Relaxed structures: PdAu4

In PdAu4, every Pd atom was replaced by Li, Ni, Rh or Pt. Each began in the structure of PdAu4, and the atoms and the lattice relaxed within its symmetry.

PdAu4 (Immm), relaxed in PBEsol (our DFT code):
{"group": "Immm", "cell": {"a": 2.856, "b": 4.031, "c": 14.298}, "sites": [["Au", "4i", 0, 0, 0.1985], ["Au", "4i", 0, 0, 0.4025], ["Pd", "2a", 0, 0, 0]]}

PdAu4 (Immm), relaxed in r2SCAN+rVV10 (our DFT code):
{"group": "Immm", "cell": {"a": 2.887, "b": 4.022, "c": 14.358}, "sites": [["Au", "4i", 0, 0, 0.1984], ["Au", "4i", 0, 0, 0.4025], ["Pd", "2a", 0, 0, 0]]}

PdAu4 (Immm), relaxed in vdW-DF-cx (SIESTA):
{"group": "Immm", "cell": {"a": 2.915, "b": 4.01, "c": 14.455}, "sites": [["Au", "4i", 0, 0, 0.1985], ["Au", "4i", 0, 0, 0.4028], ["Pd", "2a", 0, 0, 0]]}

LiAu4 (Immm), relaxed in PBEsol (our DFT code):
{"group": "Immm", "cell": {"a": 2.779, "b": 4.127, "c": 14.251}, "sites": [["Au", "4i", 0, 0, 0.1974], ["Au", "4i", 0, 0, 0.4042], ["Li", "2a", 0, 0, 0]]}

LiAu4 (Immm), relaxed in r2SCAN+rVV10 (our DFT code):
{"group": "Immm", "cell": {"a": 2.786, "b": 4.129, "c": 14.371}, "sites": [["Au", "4i", 0, 0, 0.1971], ["Au", "4i", 0, 0, 0.405], ["Li", "2a", 0, 0, 0]]}

LiAu4 (Immm), relaxed in vdW-DF-cx (SIESTA):
{"group": "Immm", "cell": {"a": 2.85, "b": 4.099, "c": 14.387}, "sites": [["Au", "4i", 0, 0, 0.1976], ["Au", "4i", 0, 0, 0.4045], ["Li", "2a", 0, 0, 0]]}

NiAu4 (I4/mmm), relaxed in r2SCAN+rVV10 (our DFT code):
{"group": "I4/mmm", "cell": {"a": 2.917, "c": 18.591}, "sites": [["Au", "4e", 0, 0, 0.1956], ["Au", "4e", 0, 0, 0.4133], ["Ni", "2a", 0, 0, 0]]}

NiAu4 (I4/mmm), relaxed in vdW-DF-cx (SIESTA):
{"group": "I4/mmm", "cell": {"a": 2.957, "c": 18.416}, "sites": [["Au", "4e", 0, 0, 0.1956], ["Au", "4e", 0, 0, 0.4135], ["Ni", "2a", 0, 0, 0]]}

RhAu4 (Immm), relaxed in PBEsol (our DFT code):
{"group": "Immm", "cell": {"a": 2.819, "b": 4.041, "c": 14.288}, "sites": [["Au", "4i", 0, 0, 0.1982], ["Au", "4i", 0, 0, 0.4033], ["Rh", "2a", 0, 0, 0]]}

RhAu4 (Immm), relaxed in r2SCAN+rVV10 (our DFT code):
{"group": "Immm", "cell": {"a": 2.828, "b": 4.058, "c": 14.341}, "sites": [["Au", "4i", 0, 0, 0.198], ["Au", "4i", 0, 0, 0.4033], ["Rh", "2a", 0, 0, 0]]}

RhAu4 (Immm), relaxed in vdW-DF-cx (SIESTA):
{"group": "Immm", "cell": {"a": 2.856, "b": 4.063, "c": 14.412}, "sites": [["Au", "4i", 0, 0, 0.1982], ["Au", "4i", 0, 0, 0.4033], ["Rh", "2a", 0, 0, 0]]}

PtAu4 (Immm), relaxed in r2SCAN (our DFT code):
{"group": "Immm", "cell": {"a": 2.935, "b": 4.023, "c": 14.421}, "sites": [["Au", "4i", 0, 0, 0.1986], ["Au", "4i", 0, 0, 0.402], ["Pt", "2a", 0, 0, 0]]}

PtAu4 (Immm), relaxed in r2SCAN+rVV10 (our DFT code):
{"group": "Immm", "cell": {"a": 2.912, "b": 4.011, "c": 14.345}, "sites": [["Au", "4i", 0, 0, 0.1988], ["Au", "4i", 0, 0, 0.4019], ["Pt", "2a", 0, 0, 0]]}

PtAu4 (Immm), relaxed in vdW-DF-cx (SIESTA):
{"group": "Immm", "cell": {"a": 2.902, "b": 4.058, "c": 14.441}, "sites": [["Au", "4i", 0, 0, 0.1989], ["Au", "4i", 0, 0, 0.402], ["Pt", "2a", 0, 0, 0]]}

NiAu4 (Immm), held on the lattice of PdAu4, relaxed in r2SCAN (our DFT code):
{"group": "Immm", "cell": {"a": 2.901, "b": 4.049, "c": 14.445}, "sites": [["Au", "4i", 0, 0, 0.1948], ["Au", "4i", 0, 0, 0.4065], ["Ni", "2a", 0, 0, 0]]}

NiAu4 (Immm), held on the lattice of PdAu4, relaxed in PBEsol (our DFT code):
{"group": "Immm", "cell": {"a": 2.857, "b": 4.03, "c": 14.298}, "sites": [["Au", "4i", 0, 0, 0.1955], ["Au", "4i", 0, 0, 0.406], ["Ni", "2a", 0, 0, 0]]}

NiAu4 (Immm), held on the lattice of PdAu4, relaxed in r2SCAN+rVV10 (our DFT code):
{"group": "Immm", "cell": {"a": 2.879, "b": 4.034, "c": 14.36}, "sites": [["Au", "4i", 0, 0, 0.1951], ["Au", "4i", 0, 0, 0.4063], ["Ni", "2a", 0, 0, 0]]}

NiAu4 (Immm), held on the lattice of PdAu4, relaxed in vdW-DF-cx (SIESTA):
{"group": "Immm", "cell": {"a": 2.914, "b": 4.011, "c": 14.455}, "sites": [["Au", "4i", 0, 0, 0.1961], ["Au", "4i", 0, 0, 0.4063], ["Ni", "2a", 0, 0, 0]]}
